Crystal record: GeV2C2Sn (P3m1)

GeV2C2Sn was built from GeSi2C2Sn (P3m1; itself made from SiC by substitution) by replacing Si by Ta, then replacing Ta by V.

We optimised the atoms and lattice with plane-wave LDA in GPAW, keeping the symmetry. We then ran SCAN (VASP) on the result. For comparison we relaxed it with the machine-learned potential MACE-MPA-0.

Computing times, on virtual CPUs of a shared server
Method | k-points | One run
LDA (GPAW) | 13×13×4 | 2 min on 2 CPUs
SCAN (VASP) | 13×13×4 | not given
MACE-MPA-0 | n/a | under 1 s on 1 CPU
One run is the wall time to compute the 6-atom cell from scratch, at fixed geometry with those k-points, plus any analysis of its bands, orbitals and charges, which differs between methods.

A machine-learned potential finds that this structure, once disturbed, distorts and gains at least 16 meV per atom. The density of states is a broadened average over interpolated bands, and can be 20% or more from the value at the Fermi level itself. The formation energy's elemental references include diamond-cubic C.

data_GeV2C2Sn
_symmetry_space_group_name_H-M 'P3m1'
_symmetry_Int_Tables_number 156
_cell_length_a 3.269
_cell_length_b 3.269
_cell_length_c 9.481
_cell_angle_alpha 90
_cell_angle_beta 90
_cell_angle_gamma 120
loop_
_atom_site_label
_atom_site_fract_x
_atom_site_fract_y
_atom_site_fract_z
C1 0 0 0.9672
C2 0.3333 0.6667 0.7216
V1 0 0 0.1664
V2 0.3333 0.6667 0.9239
Ge1 0.6667 0.3333 0.3459
Sn1 0.6667 0.3333 0.6251

At 0 K, MACE-MPA-0 finds no imaginary vibration in a supercell of 24 atoms. In LDA it is unstable against its elements.

Formation energy (eV/atom): LDA gives 0.502, MACE-MPA-0 gives 0.331
Volume per atom (Å³): LDA gives 14.62, MACE-MPA-0 gives 15.24
Bulk modulus (GPa): MACE-MPA-0 gives 105
Density of states at E_F (states/eV per atom): LDA gives 0.90, SCAN gives 0.74

It has no band gap in LDA, and the states at the Fermi level are mainly V d.